Relaxed structures: SnGe2SeTe2

In SnGe2SeTe2, one Te atom in 8 (3-fold site) was replaced by Sb or I. All runs used one cell of 24 atoms, in which the atoms and the lattice relaxed.

Sb substituting for Te (3-fold site) in SnGe2SeTe2 (P3m1), 1 in 8, relaxed in PBEsol (VASP):
{"group": "P3m1", "cell": {"a": 8.317, "c": 10.456}, "sites": [["Ge", "1a", 0, 0, 0.6586], ["Ge", "1c", "2/3", "1/3", 0.9902], ["Ge", "3d", 0.1676, 0.3351, 0.9913], ["Ge", "3d", 0.5052, 0.0105, 0.6527], ["Sb", "1c", "2/3", "1/3", 0.5095], ["Se", "1a", 0, 0, 0.1641], ["Se", "3d", 0.0012, 0.5006, 0.164], ["Sn", "1b", "1/3", "2/3", 0.3063], ["Sn", "3d", 0.337, 0.1685, 0.3077], ["Te", "1b", "1/3", "2/3", 0.8485], ["Te", "3d", 0.1666, 0.3333, 0.516], ["Te", "3d", 0.3332, 0.1666, 0.848]]}

I substituting for Te (3-fold site) in SnGe2SeTe2 (P3m1), 1 in 8, relaxed in PBEsol (VASP):
{"group": "P3m1", "cell": {"a": 8.355, "c": 10.605}, "sites": [["Ge", "1b", "1/3", "2/3", 0.6584], ["Ge", "1c", "2/3", "1/3", 0.9894], ["Ge", "3d", 0.1712, 0.3425, 0.9918], ["Ge", "3d", 0.3099, 0.155, 0.6685], ["I", "1c", "2/3", "1/3", 0.5167], ["Se", "1b", "1/3", "2/3", 0.1543], ["Se", "3d", 0.3332, 0.1666, 0.1592], ["Sn", "1a", 0, 0, 0.3015], ["Sn", "3d", 0.0016, 0.5008, 0.2997], ["Te", "1a", 0, 0, 0.8472], ["Te", "3d", 0.0003, 0.5002, 0.8467], ["Te", "3d", 0.1664, 0.3329, 0.5169]]}
